Relaxed structures: CsH2As

In CsH2As, a fraction x of the As atoms was replaced by P. Every composition used one cell of 8 atoms with 2 of these sites, and the atoms and the lattice relaxed.

CsH2As (Amm2), relaxed in r2SCAN (our DFT code):
{"group": "Amm2", "cell": {"a": 5.076, "b": 6.266, "c": 6.036}, "sites": [["As", "2b", 0.5, 0, 0.6442], ["Cs", "2a", 0, 0, 0.1349], ["H", "4e", 0.5, 0.1742, 0.4664]]}

CsH2As (Amm2), relaxed in PBEsol (our DFT code):
{"group": "Amm2", "cell": {"a": 5.017, "b": 6.01, "c": 5.874}, "sites": [["As", "2b", 0.5, 0, 0.6485], ["Cs", "2a", 0, 0, 0.1388], ["H", "4e", 0.5, 0.1835, 0.4623]]}

CsH2As (Amm2), relaxed in r2SCAN+D3(BJ) (our DFT code):
{"group": "Amm2", "cell": {"a": 5.021, "b": 6.161, "c": 5.977}, "sites": [["As", "2b", 0.5, 0, 0.6449], ["Cs", "2a", 0, 0, 0.1364], ["H", "4e", 0.5, 0.1771, 0.4653]]}

CsH2As (Amm2), relaxed in r2SCAN-L (VASP):
{"group": "Amm2", "cell": {"a": 5.032, "b": 6.215, "c": 5.993}, "sites": [["As", "2b", 0.5, 0, 0.6452], ["Cs", "2a", 0, 0, 0.1371], ["H", "4e", 0.5, 0.1759, 0.4648]]}

CsH2As (Amm2), relaxed in LDA (CP2K):
{"group": "Amm2", "cell": {"a": 4.973, "b": 5.758, "c": 5.687}, "sites": [["As", "2b", 0.5, 0, 0.6505], ["Cs", "2a", 0, 0, 0.1416], ["H", "4e", 0.5, 0.1914, 0.4599]]}

Cs2H4AsP (Imm2), relaxed in PBEsol (our DFT code):
{"group": "Imm2", "cell": {"a": 5.941, "b": 9.935, "c": 5.814}, "sites": [["As", "2a", 0, 0, 0.3538], ["Cs", "4d", 0, 0.2516, 0.8636], ["H", "4c", 0.175, 0.5, 0.5282], ["H", "4c", 0.1857, 0, 0.5414], ["P", "2b", 0, 0.5, 0.3543]]}

Cs2H4AsP (Imm2), relaxed in r2SCAN+D3(BJ) (our DFT code):
{"group": "Imm2", "cell": {"a": 6.089, "b": 9.956, "c": 5.917}, "sites": [["As", "2a", 0, 0, 0.3556], ["Cs", "4d", 0, 0.2515, 0.8655], ["H", "4c", 0.1692, 0.5, 0.5274], ["H", "4c", 0.1792, 0, 0.5368], ["P", "2b", 0, 0.5, 0.3595]]}

Cs2H4AsP (Imm2), relaxed in r2SCAN-L (VASP):
{"group": "Imm2", "cell": {"a": 6.14, "b": 9.965, "c": 5.928}, "sites": [["As", "2b", 0, 0.5, 0.6448], ["Cs", "4d", 0, 0.2482, 0.1347], ["H", "4c", 0.1675, 0, 0.4728], ["H", "4c", 0.178, 0.5, 0.4628], ["P", "2a", 0, 0, 0.64]]}

Cs2H4AsP (Imm2), relaxed in LDA (CP2K):
{"group": "Imm2", "cell": {"a": 5.735, "b": 9.862, "c": 5.664}, "sites": [["As", "2a", 0, 0, 0.3538], ["Cs", "4d", 0, 0.2515, 0.8621], ["H", "4c", 0.1805, 0.5, 0.5279], ["H", "4c", 0.1924, 0, 0.5448], ["P", "2b", 0, 0.5, 0.3514]]}

CsH2P (Amm2), relaxed in r2SCAN (our DFT code):
{"group": "Amm2", "cell": {"a": 4.978, "b": 6.107, "c": 5.925}, "sites": [["Cs", "2a", 0, 0, 0.1303], ["H", "4e", 0.5, 0.1687, 0.4713], ["P", "2b", 0.5, 0, 0.6389]]}

CsH2P (Amm2), relaxed in PBEsol (our DFT code):
{"group": "Amm2", "cell": {"a": 4.913, "b": 5.864, "c": 5.767}, "sites": [["Cs", "2a", 0, 0, 0.1339], ["H", "4e", 0.5, 0.1773, 0.4676], ["P", "2b", 0.5, 0, 0.6427]]}

CsH2P (Amm2), relaxed in r2SCAN+D3(BJ) (our DFT code):
{"group": "Amm2", "cell": {"a": 4.93, "b": 6.008, "c": 5.866}, "sites": [["Cs", "2a", 0, 0, 0.1321], ["H", "4e", 0.5, 0.1714, 0.4702], ["P", "2b", 0.5, 0, 0.6394]]}

CsH2P (Amm2), relaxed in LDA (CP2K):
{"group": "Amm2", "cell": {"a": 4.881, "b": 5.718, "c": 5.65}, "sites": [["Cs", "2a", 0, 0, 0.1338], ["H", "4e", 0.5, 0.181, 0.4671], ["P", "2b", 0.5, 0, 0.6439]]}
